Orthorhombic Pt2CuLi from first principles

Pt2CuLi was built from Pt2CuZn (Pmmm) by replacing Zn by Li.

r2SCAN: meta-GGA DFT (our DFT code), gave the structure
HSE06: hybrid DFT (our DFT code), relaxed for itself

Computing times, on virtual CPUs of a shared Intel Xeon server
Method | k-points | One run
r2SCAN (our DFT code) | 13×11×7 | 82 s on 1 CPU
TM (VASP) | 13×11×7 | not given
r2SCAN+SOC (our DFT code) | 13×11×7 | 3.2 min on 1 CPU
HSE06 (our DFT code) | 11×9×6 | 59 s on 4 CPUs
HISS+SOC (our DFT code) | 11×9×6 | 3 min on 12 CPUs
One run is the wall time to compute the 4-atom cell from scratch, at fixed geometry with those k-points, plus any analysis of its bands, orbitals and charges, which differs between methods.

The plasma energy is the unscreened one, from the bands' slopes on the Fermi surface, which was sampled on a fine grid of its own, and not on the k-mesh. It is not the plasmon's energy, which is shifted by transitions between bands. Among metals that have been measured, Drude fits to optical data mostly come within 10% of such values for simple and noble metals. They are up to about 40% lower for transition metals and their compounds, and lower still for strongly correlated ones. The mean over directions is a root mean square. Spin-orbit coupling can matter with Pt: in tests on metals with 5d elements, it lowered the plasma energy by 5% typically and 17% at most. The resistivity is only the part that phonons cause in a perfect, ordered crystal, by the Boltzmann equation with harmonic phonons and no thermal expansion. In tests, half of 74 compounds measured 1.1 to 2 times r2SCAN's value, or 1.2 to 2.1 times PBEsol's, in part from their defects. A quarter measured more, carbides often several times as much, and a few about a third less than was computed. Spin-orbit coupling is left out, and can matter with Pt: in tests with Ta, W, Re, Ir and Pt, leaving it out put the resistivity 4 to 36% low. The mean over directions is the inverse of the mean conductivity, and is near a polycrystal's value. HSE06 tends to make a metal's bands too wide and its moments too large, so a GGA is often nearer to measurement.

The crystal is orthorhombic (Pmmm). Its primitive cell in fractional coordinates:
a, b, c = 2.69, 3.705, 5.418 Å; α, β, γ = 90°, 90°, 90°
Cu 0.5 0.5 0
Li 0.5 0.5 0.5
Pt 0 0 0.2514
Pt 0 0 0.7486

Formation energy (eV/atom): r2SCAN gives −0.325, HSE06 gives −0.358
Volume per atom (Å³): r2SCAN gives 13.50, HSE06 gives 13.60
Resistivity from phonons at 300 K (mean over directions), in μΩ cm: r2SCAN gives 11.55
Drude plasma energy (mean over directions), in eV: r2SCAN gives 6.53

It has no band gap in r2SCAN, and the states at the Fermi level are mainly Pt d. It has none in HSE06 or HISS+SOC either.

At 0 K, r2SCAN finds no imaginary vibration in a supercell of 160 atoms.